Fe4Zr5Si3 (C2)

This crystal was modelled from FeGe2 (I4/mcm) by relaxing it anew from a structure of space group P42/mnm, then replacing 37.5% of the Ge by Si in an ordered pattern, then replacing Ge by Zr.

Method
PBEsol: plane-wave DFT (our DFT code), gave the structure
MACE-MPA-0: machine-learned potential, relaxed for itself
r2SCAN: meta-GGA DFT (VASP), at the PBEsol geometry

Computing times, on virtual CPUs of a shared AMD EPYC server
Method | k-points | One run
PBEsol (our DFT code) | 7×6×6 | 2 min on 1 CPU
r2SCAN (VASP) | 7×6×6 | not given
HSE06 (our DFT code) | 4×3×3 | 92 s on 2 CPUs
HISS (our DFT code) | 4×3×3 | 2 min on 2 CPUs
MACE-MPA-0 | n/a | under 1 s on 1 CPU
One run is the wall time to compute the 12-atom cell from scratch, at fixed geometry with those k-points, plus any analysis of its bands, orbitals and charges, which differs between methods.

A machine-learned potential finds that this structure, once disturbed, distorts and gains at least 195 meV per atom. The properties listed below are for a state with no moment on Fe. The density of states is a broadened average over interpolated bands, and can be 20% or more from the value at the Fermi level itself.

Structure
The crystal is monoclinic (C2). Its primitive cell in extended XYZ format, in Å:
12
Lattice="-0.1387 -0.1387 5.4309 6.1619 -0.0326 2.5784 -0.0326 6.1619 2.5784" pbc="T T T"
Fe 5.797 5.75 5.03
Fe 0.31 0.263 2.842
Fe 2.678 3.244 6.652
Fe 3.22 2.84 3.936
Zr 1.423 1.327 5.169
Zr 4.594 4.498 8.134
Zr 1.485 4.575 3.936
Zr 4.437 1.484 6.652
Zr 4.86 1.2 3.936
Si 1.817 1.812 2.495
Si 4.248 4.243 5.378
Si 1.144 4.777 6.652

Properties
Property | PBEsol | MACE-MPA-0 | r2SCAN
Formation energy (eV/atom) | −0.154 | −0.101 | n/a
Volume per atom (Å³) | 17.55 | 17.87 | n/a
Density of states within 0.4 eV of E_F (states/eV per atom) | 0.79 | n/a | 0.71

It has no band gap in PBEsol, and the states at the Fermi level are mainly Zr d and Fe d.

Stability
At 0 K, MACE-MPA-0 finds it unstable, with imaginary vibration at the zone centre (down to 85i cm⁻¹).